Crystal record: Cu7AuIn4 (P2/m)

Cu7AuIn4 was built from Ni7AuIn4 (P2/m; itself made from Ni2In by substitution) by replacing Ni by Cu.

How was it computed?
r2SCAN: meta-GGA DFT (our DFT code), gave the structure
MACE-MPA-0: machine-learned potential, relaxed for itself

Computing times, on virtual CPUs of a shared Intel Xeon (Granite Rapids) server
Method | k-points | One run
r2SCAN (our DFT code) | 6×7×4 | 3.2 min on 2 CPUs
r2SCAN (VASP) | 6×7×4 | not given
r2SCAN+rVV10 (our DFT code) | 6×7×4 | 2.2 min on 2 CPUs
MACE-MPA-0 | n/a | under 1 s on 1 CPU
One run is the wall time to compute the 12-atom cell from scratch, at fixed geometry with those k-points, plus any analysis of its bands, orbitals and charges, which differs between methods.

A machine-learned potential finds that this structure, once disturbed, distorts and gains at least 23 meV per atom. The density of states is a broadened average over interpolated bands, and can be 20% or more from the value at the Fermi level itself.

Where are the atoms?
The crystal is monoclinic, P2/m (No. 10), with a = 5.427 Å, b = 4.370 Å, c = 7.702 Å, β = 90.6°. Its sites are Cu 1d (1/2, 0, 0), 2n (0.804, 1/2, 0.172), 1h (1/2, 1/2, 1/2), 1f (0, 1/2, 1/2), 2m (0.157, 0, 0.348); In 2n (0.295, 1/2, 0.172), 2m (0.325, 0, 0.666); Au 1a (0, 0, 0).

What does the calculation predict?
Property | r2SCAN | MACE-MPA-0
Formation energy (eV/atom) | 0.018 | 0.040
Volume per atom (Å³) | 15.22 | 15.81
Density of states within 0.4 eV of E_F (states/eV per atom) | 0.22 | n/a

It has no band gap in r2SCAN.

What is known of its stability?
At 0 K, MACE-MPA-0 finds it unstable, with imaginary vibration at the zone centre (down to 46i cm⁻¹).